Relaxed structures: Rb2AgTaS4

In Rb2AgTaS4, one S atom in 16 was replaced by P or Se. All runs used one cell of 32 atoms, in which the atoms and the lattice relaxed.

Rb2AgTaS4 (P-1), relaxed in HSE06:
{"group": "P-1", "cell": {"a": 6.004, "b": 7.569, "c": 12.335, "alpha": 84.48, "beta": 75.92, "gamma": 66.64}, "sites": [["Ag", "2i", 0.125, 0.75, 0.75], ["Rb", "2i", 0.196, 0.2502, 0.6087], ["Rb", "2i", 0.4451, 0.7501, 0.1087], ["S", "2i", 0.1209, 0.4453, 0.1392], ["S", "2i", 0.2055, 0.0547, 0.3608], ["S", "2i", 0.2601, 0.9457, 0.8606], ["S", "2i", 0.4337, 0.4457, 0.3606], ["Ta", "2i", 0.375, 0.25, 0.25]]}

Rb2AgTaS4 (started in P-1), relaxed in PBEsol (doubtful: it relaxed to a cell whose proportions differ from the given one's by over 8%):
{"group": "Fddd", "origin": 2, "cell": {"a": 5.857, "b": 13.514, "c": 23.391}, "sites": [["Ag", "8b", 0.125, 0.125, 0.625], ["Rb", "16g", 0.125, 0.125, 0.305], ["S", "32h", 0.0931, 0.2746, 0.4317], ["Ta", "8a", 0.125, 0.125, 0.125]]}

Rb2AgTaS4 (P-1), relaxed in r2SCAN:
{"group": "P-1", "cell": {"a": 5.962, "b": 7.475, "c": 12.218, "alpha": 84.41, "beta": 75.88, "gamma": 66.5}, "sites": [["Ag", "2i", 0.1248, 0.7501, 0.75], ["Rb", "2i", 0.1948, 0.2502, 0.6101], ["Rb", "2i", 0.4448, 0.7501, 0.1101], ["S", "2i", 0.1182, 0.4483, 0.1378], ["S", "2i", 0.2045, 0.0515, 0.3622], ["S", "2i", 0.2557, 0.9486, 0.8621], ["S", "2i", 0.4338, 0.4484, 0.3621], ["Ta", "2i", 0.3752, 0.2499, 0.25]]}

Rb2AgTaS4 (P-1), relaxed in r2SCAN+D3(BJ):
{"group": "P-1", "cell": {"a": 5.93, "b": 7.363, "c": 12.013, "alpha": 84.3, "beta": 75.71, "gamma": 66.26}, "sites": [["Ag", "2i", 0.1249, 0.7499, 0.75], ["Rb", "2i", 0.1943, 0.2499, 0.6113], ["Rb", "2i", 0.4445, 0.75, 0.1113], ["S", "2i", 0.1166, 0.4517, 0.1359], ["S", "2i", 0.2041, 0.0484, 0.3641], ["S", "2i", 0.2523, 0.9514, 0.8642], ["S", "2i", 0.432, 0.4516, 0.3642], ["Ta", "2i", 0.3751, 0.2501, 0.25]]}

P substituting for S in Rb2AgTaS4 (P-1), 1 in 16, spin-polarized, relaxed in HSE06:
32
Lattice="-3.0126 -6.9633 0.0212 -8.9668 6.9327 0.0599 3.0762 0.0093 -12.0662" pbc="T T T"
Ag 0.077 -0.177 -11.989
Ag -5.864 -0.001 -11.966
S -1.219 -5.644 -10.73
P -1.58 -1.42 -10.685
S -4.13 1.369 -10.653
S -4.598 5.571 -10.738
Rb -4.478 -3.439 -10.291
Rb -7.452 3.51 -10.28
Rb -8.914 -0.047 -7.7
Rb -3.022 -0.008 -7.652
S -3.214 -4.826 -7.365
S -5.767 -2.115 -7.287
S 0.231 -2.068 -7.292
S -6.207 2.138 -7.34
Ta -4.493 -3.513 -6.005
Ag -1.492 -3.475 -6.016
Ta -7.464 3.458 -5.962
Ag -4.471 3.469 -5.999
S -2.746 2.039 -4.746
S -8.728 2.059 -4.67
S -3.234 -2.198 -4.632
S -6.178 4.77 -4.606
Rb 0.147 0.068 -4.334
Rb -5.88 0.028 -4.237
Rb -4.629 -3.641 -1.747
Rb -7.521 3.435 -1.657
S -1.22 -1.271 -1.418
S -7.188 -1.343 -1.263
S -4.656 1.432 -1.282
S -10.657 1.406 -1.209
Ta -11.942 -0.002 0.049
Ta -5.943 0.066 0.02

P substituting for S in Rb2AgTaS4 (P-1), 1 in 16, spin-polarized, relaxed in PBEsol (doubtful: it relaxed to a cell whose proportions differ from the given one's by over 8%):
32
Lattice="-2.9427 -6.7594 0.0217 -8.7581 6.7295 0.0569 3.0041 0.0111 -11.781" pbc="T T T"
Ag 0.075 -0.16 -11.679
Ag -5.74 -0.002 -11.686
S -1.238 -5.417 -10.454
P -1.526 -1.408 -10.393
S -4.086 1.376 -10.389
S -4.462 5.397 -10.422
Rb -4.345 -3.364 -10.066
Rb -7.237 3.386 -10.053
Rb -8.741 -0.023 -7.483
Rb -2.947 -0.002 -7.471
S -3.095 -4.738 -7.204
S -5.661 -2.028 -7.167
S 0.188 -1.99 -7.185
S -6.021 2.018 -7.181
Ta -4.379 -3.402 -5.864
Ag -1.452 -3.373 -5.874
Ag -4.36 3.37 -5.865
Ta -7.285 3.365 -5.829
S -2.71 1.973 -4.581
S -3.109 -2.064 -4.514
S -8.551 1.995 -4.504
S -5.992 4.707 -4.503
Rb -5.789 0.009 -4.166
Rb 0.083 0.036 -4.245
Rb -4.474 -3.482 -1.682
Rb -7.275 3.357 -1.611
S -1.244 -1.303 -1.374
S -7.088 -1.366 -1.252
S -4.511 1.386 -1.3
S -10.387 1.375 -1.235
Ta -5.817 0.046 0.019
Ta -11.674 -0.004 0.055

P substituting for S in Rb2AgTaS4 (P-1), 1 in 16, spin-polarized, relaxed in r2SCAN:
32
Lattice="-2.992 -6.8649 0.0216 -8.9068 6.8353 0.0502 3.047 0.0138 -11.9371" pbc="T T T"
Ag 0.056 -0.177 -11.827
Ag -5.842 0.003 -11.849
S -1.241 -5.525 -10.604
S -4.571 5.492 -10.598
P -1.585 -1.411 -10.548
S -4.138 1.382 -10.539
Rb -4.452 -3.394 -10.208
Rb -7.372 3.442 -10.193
Rb -8.874 -0.036 -7.595
Rb -2.995 -0.005 -7.566
S -3.179 -4.785 -7.302
S 0.223 -2.032 -7.252
S -6.147 2.071 -7.27
S -5.739 -2.068 -7.24
Ag -1.48 -3.426 -5.962
Ta -4.458 -3.457 -5.946
Ta -7.411 3.411 -5.907
Ag -4.438 3.421 -5.94
S -2.734 2.009 -4.669
S -3.19 -2.128 -4.584
S -8.682 2.027 -4.598
S -6.124 4.743 -4.562
Rb 0.112 0.056 -4.303
Rb -5.865 0.022 -4.224
Rb -4.566 -3.553 -1.707
Rb -7.439 3.4 -1.636
S -1.243 -1.286 -1.396
S -7.171 -1.349 -1.275
S -4.612 1.417 -1.295
S -10.584 1.395 -1.235
Ta -11.872 0 0.044
Ta -5.914 0.06 0.013

P substituting for S in Rb2AgTaS4 (P-1), 1 in 16, spin-polarized, relaxed in r2SCAN+D3(BJ):
32
Lattice="-2.9773 -6.7508 0.0184 -8.8685 6.7241 0.0548 3.0363 0.0068 -11.7225" pbc="T T T"
Ag 0.054 -0.171 -11.614
Ag -5.819 -0.001 -11.637
S -1.236 -5.423 -10.381
S -4.551 5.368 -10.389
P -1.574 -1.429 -10.347
S -4.127 1.359 -10.308
Rb -4.46 -3.316 -10.04
Rb -7.342 3.392 -10.018
Rb -8.806 -0.062 -7.441
Rb -2.94 -0.038 -7.417
S -3.163 -4.717 -7.212
S -6.11 2.022 -7.167
S -5.716 -2.001 -7.116
S 0.223 -1.974 -7.142
Ag -1.468 -3.377 -5.866
Ta -4.436 -3.404 -5.839
Ta -7.377 3.348 -5.799
Ag -4.415 3.36 -5.824
S -2.721 1.939 -4.566
S -3.162 -2.093 -4.469
S -8.648 1.954 -4.503
S -6.094 4.666 -4.441
Rb -5.808 0.04 -4.164
Rb 0.139 0.07 -4.238
Rb -4.559 -3.499 -1.655
Rb -7.442 3.326 -1.591
S -1.248 -1.267 -1.402
S -7.149 -1.327 -1.289
S -4.592 1.432 -1.278
S -10.537 1.409 -1.226
Ta -2.955 -6.716 -0.009
Ta -5.892 0.062 0.016

Se substituting for S in Rb2AgTaS4 (P-1), 1 in 16, relaxed in HSE06:
32
Lattice="-3.0139 -6.9672 0.0074 -9.0129 6.9548 0.0038 3.018 0.011 -11.9964" pbc="T T T"
S -1.245 -5.59 -10.683
S -4.29 1.373 -10.688
S -4.716 5.6 -10.694
Se -1.669 -1.41 -10.559
Rb -4.557 -3.491 -10.281
Rb -7.461 3.461 -10.293
Rb -9.017 -0.011 -7.704
Rb -3.099 0.07 -7.638
S -3.247 -4.836 -7.318
S -5.801 -2.126 -7.306
S 0.256 -2.13 -7.318
S -6.217 2.104 -7.3
Ta -4.507 -3.472 -5.989
Ag -1.5 -3.473 -6.014
Ta -7.503 3.461 -5.983
Ag -4.5 3.481 -5.964
S -3.226 -2.102 -4.686
S -8.794 2.101 -4.679
S -2.749 2.142 -4.65
S -6.243 4.816 -4.643
Rb -6.035 -0.019 -4.281
Rb 0.016 0.009 -4.316
Rb -4.475 -3.477 -1.7
Rb -7.549 3.46 -1.703
S -1.268 -1.339 -1.352
S -7.27 -1.367 -1.32
S -10.739 1.349 -1.334
S -4.751 1.358 -1.321
Ta -12.015 -0.008 -0.011
Ag -9.018 -0.023 -0.017
Ta -6.02 0.005 0.004
Ag -2.997 0.025 -0.019

Se substituting for S in Rb2AgTaS4 (P-1), 1 in 16, relaxed in PBEsol (doubtful: it relaxed to a cell whose proportions differ from the given one's by over 8%):
32
Lattice="-2.937 -6.7702 0.0033 -8.7967 6.7641 0.0088 2.9456 0.002 -11.7248" pbc="T T T"
S -1.248 -5.396 -10.416
S -4.219 1.358 -10.407
S -4.569 5.406 -10.41
Se -1.588 -1.418 -10.287
Rb -4.448 -3.397 -10.069
Rb -7.27 3.357 -10.074
Rb -8.798 -0.008 -7.508
Rb -3.009 0.058 -7.45
S -3.129 -4.737 -7.189
S -5.693 -2.028 -7.173
S 0.209 -2.034 -7.184
S -6.036 2.012 -7.165
Ta -4.396 -3.377 -5.856
Ag -1.463 -3.38 -5.878
Ta -7.324 3.368 -5.846
Ag -4.393 3.382 -5.832
S -3.11 -2.013 -4.546
S -8.618 2.011 -4.536
S -2.724 2.039 -4.516
S -6.054 4.724 -4.51
Rb -5.88 -0.014 -4.202
Rb 0.015 0.006 -4.234
Rb -4.369 -3.382 -1.648
Rb -7.358 3.37 -1.644
S -7.132 -1.369 -1.317
S -1.275 -1.338 -1.349
S -10.439 1.352 -1.333
S -4.601 1.358 -1.322
Ta -11.723 0 -0.007
Ag -8.798 -0.018 -0.014
Ta -5.872 0.002 0.007
Ag -2.922 0.032 -0.024

Se substituting for S in Rb2AgTaS4 (P-1), 1 in 16, relaxed in r2SCAN:
32
Lattice="-2.9889 -6.8694 0.0038 -8.9558 6.8647 0.0046 2.9946 0.0041 -11.8778" pbc="T T T"
S -1.249 -5.492 -10.568
S -4.281 1.373 -10.569
S -4.683 5.505 -10.564
Se -1.648 -1.404 -10.432
Rb -4.52 -3.449 -10.204
Rb -7.406 3.406 -10.208
Rb -8.955 -0.006 -7.609
Rb -3.08 0.075 -7.548
S -3.211 -4.793 -7.266
S -5.772 -2.08 -7.258
S 0.248 -2.084 -7.265
S -6.165 2.054 -7.24
Ag -1.488 -3.427 -5.963
Ta -4.473 -3.423 -5.934
Ta -7.453 3.416 -5.922
Ag -4.471 3.432 -5.901
S -3.187 -2.048 -4.632
S -8.751 2.059 -4.613
S -2.743 2.096 -4.582
S -6.189 4.776 -4.582
Rb -5.997 -0.022 -4.257
Rb 0.007 0 -4.294
Rb -4.433 -3.417 -1.669
Rb -7.494 3.42 -1.668
S -7.234 -1.375 -1.318
S -1.277 -1.347 -1.349
S -10.656 1.351 -1.345
S -4.713 1.361 -1.332
Ta -2.982 -6.866 -0.016
Ag -8.96 -0.021 -0.021
Ta -5.982 0.008 0.004
Ag -2.979 0.036 -0.027

Se substituting for S in Rb2AgTaS4 (P-1), 1 in 16, relaxed in r2SCAN+D3(BJ):
32
Lattice="-2.9708 -6.7491 0.0013 -8.9092 6.7479 0.0005 2.9721 0.0018 -11.6613" pbc="T T T"
S -1.256 -5.367 -10.36
S -4.276 1.373 -10.363
S -4.666 5.396 -10.34
Se -1.642 -1.391 -10.211
Rb -4.486 -3.404 -10.04
Rb -7.361 3.337 -10.038
Rb -8.921 0.007 -7.459
Rb -3.085 0.092 -7.403
S -3.188 -4.741 -7.155
S -5.745 -2.031 -7.163
S 0.246 -2.033 -7.164
S -6.126 1.993 -7.126
Ag -1.478 -3.369 -5.863
Ta -4.445 -3.362 -5.832
Ta -7.412 3.361 -5.816
Ag -4.447 3.376 -5.789
S -3.161 -1.98 -4.539
S -8.71 2.014 -4.502
S -2.731 2.05 -4.466
S -6.152 4.729 -4.483
Rb -5.984 -0.033 -4.199
Rb -0.014 -0.012 -4.231
Rb -4.383 -3.339 -1.63
Rb -7.441 3.372 -1.624
S -10.597 1.341 -1.357
S -7.203 -1.389 -1.311
S -1.28 -1.355 -1.338
S -4.691 1.35 -1.346
Ag -8.915 -0.025 -0.029
Ta -5.955 0.006 0
Ag -2.967 0.043 -0.033
Ta 0.002 0.002 -0.017
